Relaxed structures: ZnSnAsP

Films of ZnSnAsP with (010) faces were cut to different thicknesses. Each has the bulk's composition, and bare surfaces. Indices refer to the conventional cell of the ordered crystal (Cc). On the tetragonal axes of the simpler crystal in which P and As aren't told apart, (010) is of the type {110}. The in-plane lattice was held at the bulk's, and all atoms relaxed.

ZnSnAsP (Cc), relaxed in r2SCAN+rVV10:
{"group": "Cc", "cell": {"a": 8.109, "b": 8.111, "c": 7.031, "beta": 125.2}, "sites": [["As", "4a", 0.2385, 0.1113, 0.25], ["P", "4a", 0.2618, 0.3654, 0.7501], ["Sn", "4a", 0.131, 0.3783, 0.0001], ["Zn", "4a", 0.1187, 0.1351, 0.4998]]}

The (010) surface of ZnSnAsP (Cc), 4.1 Å film, relaxed in r2SCAN:
8
Lattice="7.0596 0.0036 0 -2.3675 6.6497 0 0 0 15.2704" pbc="T T F"
As 5.759 1.072 6.42
P 0.939 4.148 6.402
Sn 1.311 6.401 7.234
Zn -0.982 3.347 7.427
Zn 2.548 3.349 7.844
Sn -2.218 6.4 8.037
As 2.229 1.071 8.851
P 4.469 4.149 8.869

The (010) surface of ZnSnAsP (Cc), 4.1 Å film, relaxed in PBEsol:
8
Lattice="7.0332 -0.0002 0 -2.3622 6.621 0 0 0 15.2704" pbc="T T F"
As 5.751 1.077 6.412
P 0.916 4.118 6.391
Sn 1.316 6.367 7.24
Zn -0.99 3.335 7.443
Zn 2.527 3.335 7.827
Sn -2.2 6.367 8.03
As 2.234 1.077 8.859
P 4.432 4.118 8.88

The (010) surface of ZnSnAsP (Cc), 4.1 Å film, relaxed in r2SCAN+rVV10:
8
Lattice="7.0326 0.003 0 -2.359 6.6236 0 0 0 15.2704" pbc="T T F"
As 5.743 1.069 6.412
P 0.931 4.129 6.392
Sn 1.308 6.377 7.233
Zn -0.982 3.333 7.43
Zn 2.534 3.334 7.84
Sn -2.208 6.375 8.038
As 2.226 1.068 8.858
P 4.447 4.131 8.878

The (010) surface of ZnSnAsP (Cc), 8.1 Å film, relaxed in r2SCAN:
16
Lattice="7.0596 0.0036 0 -2.3675 6.6497 0 0 0 19.3232" pbc="T T F"
As 5.93 0.88 6.373
P 1.115 4.071 6.381
Sn 1.309 6.406 7.026
Zn -0.929 3.246 7.106
Zn 2.26 3.491 8.387
Sn 6.946 0.028 8.626
P 4.55 4.137 8.579
As 2.301 1.032 8.799
As 1.118 4.357 10.524
P 5.734 0.812 10.744
Sn 5.762 3.353 10.697
Zn 3.443 0.166 10.937
Zn -2.113 6.571 12.217
Sn 2.493 3.081 12.297
P 2.299 0.746 12.942
As 4.747 4.205 12.95

The (010) surface of ZnSnAsP (Cc), 8.1 Å film, relaxed in PBEsol:
16
Lattice="7.0332 -0.0002 0 -2.3622 6.621 0 0 0 19.3232" pbc="T T F"
As 5.917 0.873 6.384
P 1.106 4.046 6.376
Zn -0.919 3.224 7.132
Sn 1.305 6.374 7.065
Zn 2.24 3.484 8.375
Sn 6.918 0.021 8.642
P 4.519 4.105 8.571
As 2.296 1.045 8.834
As 1.115 4.356 10.489
Sn 5.737 3.332 10.681
P 5.701 0.795 10.753
Zn 3.421 0.174 10.949
Zn -2.1 6.535 12.191
Sn 2.486 3.064 12.258
P 2.287 0.735 12.947
As 4.736 4.183 12.94

The (010) surface of ZnSnAsP (Cc), 8.1 Å film, relaxed in r2SCAN+rVV10:
16
Lattice="7.0326 0.003 0 -2.359 6.6236 0 0 0 19.3232" pbc="T T F"
As 5.913 0.873 6.375
P 1.112 4.052 6.376
Sn 1.303 6.381 7.036
Zn -0.925 3.231 7.112
Zn 2.244 3.48 8.386
Sn 6.918 0.029 8.63
P 4.53 4.118 8.58
As 2.294 1.032 8.809
As 1.114 4.344 10.514
P 5.71 0.806 10.743
Sn 5.739 3.341 10.693
Zn 3.424 0.168 10.937
Zn -2.105 6.543 12.211
Sn 2.483 3.069 12.288
P 2.292 0.74 12.948
As 4.734 4.185 12.948

The (010) surface of ZnSnAsP (Cc), 12.2 Å film, relaxed in r2SCAN:
24
Lattice="7.0596 0.0036 0 -2.3675 6.6497 0 0 0 23.3759" pbc="T T F"
As 5.972 0.861 6.381
P 1.148 4.032 6.366
Sn 1.357 6.362 7.002
Zn -0.903 3.232 7.106
Zn 2.276 3.472 8.398
Sn 6.99 0.017 8.639
P 4.568 4.128 8.575
As 2.34 1.016 8.748
As 1.147 4.268 10.511
P 5.771 0.801 10.74
Sn 5.764 3.34 10.681
Zn 3.506 0.084 10.773
Zn -0.024 0.082 12.603
P 2.242 0.799 12.636
Sn 2.234 3.338 12.695
As 4.677 4.27 12.865
As 5.87 1.018 14.628
Sn 3.46 0.015 14.737
P 1.038 4.127 14.801
Zn 5.806 3.474 14.978
Zn 2.627 3.234 16.27
Sn -2.173 6.36 16.374
As 2.442 0.859 16.995
P 4.678 4.034 17.01

The (010) surface of ZnSnAsP (Cc), 12.2 Å film, relaxed in PBEsol:
24
Lattice="7.0332 -0.0002 0 -2.3622 6.621 0 0 0 23.3759" pbc="T T F"
As 5.959 0.857 6.4
P 1.138 4.003 6.376
Sn 1.355 6.329 7.047
Zn -0.894 3.213 7.149
Zn 2.259 3.466 8.395
P 4.537 4.1 8.585
Sn 6.965 0.014 8.661
As 2.338 1.03 8.783
As 1.145 4.253 10.496
Sn 5.736 3.32 10.689
Zn 3.493 0.079 10.78
P 5.741 0.785 10.756
Zn -0.024 0.079 12.596
P 2.225 0.785 12.62
Sn 2.219 3.32 12.687
As 4.662 4.253 12.88
As 5.854 1.03 14.593
Sn 3.448 0.014 14.715
P 1.02 4.1 14.791
Zn 5.776 3.466 14.981
Zn 2.622 3.212 16.227
Sn -2.162 6.329 16.329
As 2.442 0.857 16.976
P 4.655 4.003 17

The (010) surface of ZnSnAsP (Cc), 12.2 Å film, relaxed in r2SCAN+rVV10:
24
Lattice="7.0326 0.003 0 -2.359 6.6236 0 0 0 23.3759" pbc="T T F"
As 5.956 0.855 6.391
P 1.146 4.011 6.37
Sn 1.352 6.337 7.017
Zn -0.898 3.218 7.122
Zn 2.262 3.461 8.404
P 4.547 4.11 8.585
Sn 6.964 0.018 8.65
As 2.335 1.017 8.763
As 1.142 4.253 10.51
P 5.747 0.795 10.746
Sn 5.739 3.327 10.687
Zn 3.491 0.083 10.776
Zn -0.026 0.081 12.6
P 2.231 0.794 12.63
Sn 2.222 3.325 12.689
As 4.658 4.254 12.866
As 5.851 1.018 14.613
Sn 3.448 0.016 14.726
P 1.03 4.109 14.791
Zn 5.778 3.463 14.972
Zn 2.618 3.219 16.254
Sn -2.164 6.335 16.359
As 2.44 0.853 16.985
P 4.662 4.013 17.005
